LuSiNO2 (Imma)

This crystal was built from LuTiNO2 (Imma; itself made from LaTiNO2 by substitution) by replacing Ti by Si.

r2SCAN: meta-GGA DFT (VASP), gave the structure
HSE06: hybrid DFT (VASP), at the r2SCAN geometry
PBEsol: plane-wave DFT (VASP), relaxed for itself

Computing times, on virtual CPUs of a shared Intel Xeon server
Method | k-points | One run
r2SCAN (VASP) | 7×7×7 | 4.1 min on 2 CPUs
PBEsol (VASP) | 7×7×7 | 3.1 min on 1 CPU
HSE06 (VASP) | 3×3×3 | 5.7 min on 12 CPUs
B1WC (VASP) | 3×3×3 | 5.7 min on 12 CPUs
One run is the wall time to compute the 10-atom cell from scratch, at fixed geometry with those k-points, plus any analysis of its bands, orbitals and charges, which differs between methods. Semilocal runs correct the energies, forces and stresses of HSE06 (VASP) and B1WC (VASP) for a coarse k-mesh, and a single run's time leaves them out.

A machine-learned potential finds that this structure, once disturbed, distorts and gains at least 32 meV per atom. Optical values are for the mean permittivity over polarisations, from direct transitions, broadened by 0.1 eV or more, and lack excitons, local fields and phonons. They have a k-mesh of their own (10×10×10), which can leave them a few per cent off. For HSE06 they come from the transitions of r2SCAN, all moved by the difference between the direct gaps, which can jump by a few tenths of an eV where that gap changes its k-point or its bands. The onset of absorption is not the band gap. In tests on known crystals, it was typically 23% too low in PBEsol and 8% too low in r2SCAN, but 9% too high with the hybrid HSE06. In tests on transparent crystals, the index at 589 nm was typically 11% too high in PBEsol and 6% too high in r2SCAN, and 3 or 4% off with the hybrid HSE06. The HSE06 k-mesh is coarse, which can put its gap about 0.05 eV off.

The crystal is orthorhombic (Imma). Its primitive cell in fractional coordinates:
a, b, c = 5.095, 5.095, 5.095 Å; α, β, γ = 120.65°, 90.12°, 119.22°
N 0.3209 0.5709 0.75
N 0.6791 0.4291 0.25
O 0.2103 0.5 0.2103
O 0.7897 0 0.2897
O 0.2103 0 0.7103
O 0.7897 0.5 0.7897
Si 0.5 0.5 0
Si 0 0.5 0.5
Lu 0.7523 0.0023 0.75
Lu 0.2477 0.9977 0.25

Lu has 1 N at 2.22 and 4 O at 2.35 Å; Si has 2 N at 1.84 and 4 O at 1.83 Å.

Property | r2SCAN | HSE06 | PBEsol
Band gap (eV) | 2.77 | 3.68 | 2.15
Formation energy (eV/atom) | −2.534 | n/a | −2.426
Volume per atom (Å³) | 9.36 | n/a | 9.34
Onset of strong absorption (10 per μm), in eV | 5.29 | 6.12 | 4.74
Reflectance at 589 nm (%) | 15.1 | 13.8 | 17.5
Refractive index at 589 nm | 2.27 | 2.18 | 2.44

In r2SCAN the gap is direct; the valence edge is mainly N p; the conduction edge is mainly Lu d.

At 0 K, the machine-learned potential MACE-MPA-0 finds it unstable, with imaginary vibration at the zone centre (down to 94i cm⁻¹).